Crystal record: WMoTe4 (Amm2)

WMoTe4 was built from WMoS4 (Amm2) by replacing S by Te.

r2SCAN+rVV10: meta-GGA DFT (VASP), gave the structure
HSE06: hybrid DFT (VASP), at the r2SCAN+rVV10 geometry
rev-vdW-DF2: plane-wave DFT (VASP), relaxed for itself
DD-RSH-CAM: dielectric-dependent hybrid DFT (VASP), at the r2SCAN+rVV10 geometry

Computing times, on virtual CPUs of a shared Intel Xeon server
Method | k-points | One run
r2SCAN+rVV10 (VASP) | 7×5×5 | not given
rev-vdW-DF2 (VASP) | 7×5×5 | not given
r2SCAN (VASP) | 7×5×5 | not given
TM (VASP) | 7×5×5 | not given
DD-RSH-CAM (VASP) | 4×3×3 | not given
HSE06 (VASP) | 4×3×3 | not given
PBEsol+DMFT (w2dynamics) | 10×6×6 | 7.9 min on 8 CPUs
One run is the wall time to compute the 6-atom cell from scratch, at fixed geometry with those k-points, plus any analysis of its bands, orbitals and charges, which differs between methods. One run of DD-RSH-CAM (VASP) leaves out the run for its permittivity. DMFT's k-points and times are for primitive cells, which can have fewer atoms, and one run covers its bands and all the iterations of its loop.

The DD-RSH-CAM k-mesh misses a band edge, which was reached by a step of 0.18 eV along the r2SCAN+rVV10 bands. Spin-orbit coupling is left out of the properties listed below, though the crystal holds Te and W. DD-RSH-CAM is a range-separated dielectric-dependent hybrid on PBE, with full exact exchange at short range and a share 1/ε∞ at long range. Its range is here the published mean, and isn't fitted. By the cell's electronic permittivity in PBEsol, 1/ε∞ is 6.6%.

Orthorhombic, Amm2 (No. 38), with a = 3.558 Å, b = 14.552 Å, c = 6.131 Å
Te 4d (0, 0.1236, 0.332), 4e (1/2, 0.3767, 0.331)
Mo 2b (1/2, 0, 0.497)
W 2a (0, 0, 0.999)

Band gap (eV): r2SCAN+rVV10 gives 1.04, HSE06 gives 1.38, rev-vdW-DF2 gives 0.88, DD-RSH-CAM gives 1.34
Formation energy (eV/atom): r2SCAN+rVV10 gives −0.182, rev-vdW-DF2 gives −0.144
Volume per atom (Å³): r2SCAN+rVV10 gives 26.45, rev-vdW-DF2 gives 26.08
Highest TO phonon at Γ (cm⁻¹): rev-vdW-DF2 gives 274

In r2SCAN+rVV10 the gap is indirect; the valence edge is mainly Mo d and W d; the conduction edge is mainly Mo d and W d. Dynamical mean-field theory (PBEsol+DMFT in w2dynamics; U = 3.2 eV and J = 0.53 eV on Mo d; a static U of 2 eV on Te p) describes the paramagnet at 600 K. Such results depend on U and J, and a gap is typically 0.6 eV off. The paramagnet is an insulator, whose states are 34% Mo d just below the gap and 44% just above. It has a gap of about 0.9 eV and no large unscreened d moment.

At 0 K, rev-vdW-DF2 finds it unstable against strain, though local-orbital LDA in the program SIESTA finds no imaginary vibration at the zone centre.